Relaxed structures: Na2CuInP2

The outermost plane of Na on both faces of a (001) film of Na2CuInP2 was replaced by Li, K or Hg. The film has 6 atoms in its cell. They relaxed, at the in-plane lattice that an earlier step gave it.

A (001) film of Na2CuInP2, about 7 Å thick, relaxed in PBE (VASP):
6
Lattice="4.1334 0 0 0 4.1334 0 0 0 18.0938" pbc="T T F"
Na 0 2.067 6.57
P 2.067 0 7.426
Cu 0 0 9.047
In 2.067 2.067 9.047
P 0 2.067 10.667
Na 2.067 0 11.524

A (001) film of Na2CuInP2, about 7 Å thick, with Li for the outermost Na, relaxed in PBE (VASP):
6
Lattice="4.1334 0 0 0 4.1334 0 0 0 17.9398" pbc="T T F"
Li 0 2.067 6.874
P 2.067 0 7.322
Cu 0 0 8.97
In 2.067 2.067 8.97
P 0 2.067 10.618
Li 2.067 0 11.065

A (001) film of Na2CuInP2, about 7 Å thick, with K for the outermost Na, relaxed in PBE (VASP):
6
Lattice="4.1334 0 0 0 4.1334 0 0 0 17.9398" pbc="T T F"
K 0 2.067 6.051
P 2.067 0 7.401
Cu 0 0 8.97
In 2.067 2.067 8.97
P 0 2.067 10.539
K 2.067 0 11.889

A (001) film of Na2CuInP2, about 7 Å thick, with Hg for the outermost Na, relaxed in PBE (VASP):
6
Lattice="4.1334 0 0 0 4.1334 0 0 0 17.9398" pbc="T T F"
Hg 0 2.067 5.858
P 2.067 0 7.419
Cu 0 0 8.97
In 2.067 2.067 8.97
P 0 2.067 10.521
Hg 2.067 0 12.082
